Crystal record: EuAg4Sn (F-43m)

This crystal was built from CaAu4Sn (F-43m) by replacing Ca by Sr, then replacing Au by Ag, then replacing Sr by Eu.

We optimised the atoms and lattice with plane-wave PBEsol in VASP, keeping the symmetry. We then ran PBEsol+SOC (VASP) on the result. For comparison we relaxed it with the machine-learned potential PET-OMat-S.

Computing times, on virtual CPUs of a shared AMD EPYC server
Method | k-points | One run
PBEsol (VASP) | 9×9×9 | 1.9 min on 6 CPUs
PBEsol+SOC (VASP) | 9×9×9 | 32 min on 16 CPUs
r2SCAN (VASP) | 9×9×9 | 4.4 min on 8 CPUs
HSE06 (VASP) | 5×5×5 | 38 min on 16 CPUs
PET-OMat-S | n/a | under 1 s on 1 CPU
One run is the wall time to compute the 6-atom cell from scratch, at fixed geometry with those k-points, plus any analysis of its bands, orbitals and charges, which differs between methods.

PBEsol: Without U the 4f levels lie too near the Fermi level. PBEsol+SOC: Without U the 4f levels lie too near the Fermi level; the spins' axis needn't be the easy one; such a functional's orbital moments tend to be too small, by 30 to 50% in metallic Fe and Co and several times over in CoO; the orbital moments and any gap depend on which of an open shell's states the run finds, which needn't be the lowest. The density of states is a broadened average over interpolated bands, and can be 20% or more from the value at the Fermi level itself. Bulk EuAg4Sn was computed with parallel spins. At its relaxed geometry under PBEsol, one antiparallel start ends within 15 meV per magnetic atom, so the true order is left open.

The crystal is cubic, F-43m (No. 216), with a = 7.855 Å. Its sites are Eu 4a (0, 0, 0); Sn 4c (1/4, 1/4, 1/4); Ag 16e (0.125, 0.125, 0.625).

At 0 K, PET-OMat-S finds no imaginary vibration in a supercell of 48 atoms.

Property | Method and value
Formation energy (eV/atom) | PBEsol gives −0.287, PET-OMat-S gives −0.276
Spin moment per atom (μB) | PBEsol gives 1.15, PBEsol+SOC gives 1.14
Volume per atom (Å³) | PBEsol gives 20.19, PET-OMat-S gives 21.77
Bulk modulus (GPa) | PET-OMat-S gives 62
Density of states at E_F (states/eV per atom) | PBEsol gives 1.05, PBEsol+SOC gives 0.91

It has no band gap in PBEsol, and the states at the Fermi level are mainly Eu f. r2SCAN in the program VASP disagrees on the density of states at E_F, giving 0.51 states/eV per atom.